Monoclinic CdPbSn2Te4 from first principles

This crystal was derived from MgPbSn2Te4 (P2/m) by replacing Mg by Cd.

How was it computed?
We optimised the atoms and lattice with plane-wave r2SCAN in our DFT code, keeping the symmetry. For comparison we relaxed it with PBEsol (our DFT code) and the machine-learned potential PET-OMAD-S.

Computing times, on virtual CPUs of a shared AMD EPYC server
Method | k-points | One run
r2SCAN (our DFT code) | 5×9×5 | 2 min on 1 CPU
PBEsol (our DFT code) | 5×9×5 | 79 s on 1 CPU
r2SCAN-L (VASP) | 5×9×5 | not given
HSE06 (our DFT code) | 5×9×5 | 50 s on 8 CPUs
PET-OMAD-S | n/a | under 1 s on 1 CPU
One run is the wall time to compute the 8-atom cell from scratch, at fixed geometry with those k-points, plus any analysis of its bands, orbitals and charges, which differs between methods.

Where are the atoms?
Monoclinic, P2/m (No. 10), with a = 7.738 Å, b = 4.495 Å, c = 7.784 Å, β = 109.5°
Cd 1f (0, 1/2, 1/2)
Sn 1e (1/2, 1/2, 0), 1g (1/2, 0, 1/2)
Te 2m (0.244, 0, 0.739), 2n (0.251, 1/2, 0.260)
Pb 1a (0, 0, 0)

Cd has 6 Te at 3.11 to 3.12 Å; Sn has 6 Te at 3.14 to 3.23 Å.

What does the calculation predict?
Property | r2SCAN | PBEsol | PET-OMAD-S
Formation energy (eV/atom) | −0.346 | −0.293 | −0.300
Volume per atom (Å³) | 31.90 | 30.61 | 30.58
Bulk modulus (GPa) | n/a | 48 | 43
Shear modulus (GPa) | n/a | 22 | 19
Debye temperature from elasticity (K) | n/a | 184 | 174
Highest TO phonon at Γ (cm⁻¹) | 116 | 118 | 119

It has no band gap in r2SCAN. It has none in HSE06 either. The hybrid r2SCAN0 in the program VASP has no result, as it ends with partly filled bands, in which exact exchange at long range can trap a run. The hybrid r2SCAN0+SOC in our DFT code has no result, as it ends with partly filled bands, in which exact exchange at long range can trap a run.

What is known of its stability?
At 0 K, r2SCAN finds a vibration that is very soft or unstable, though PBEsol finds no imaginary vibration at the zone centre.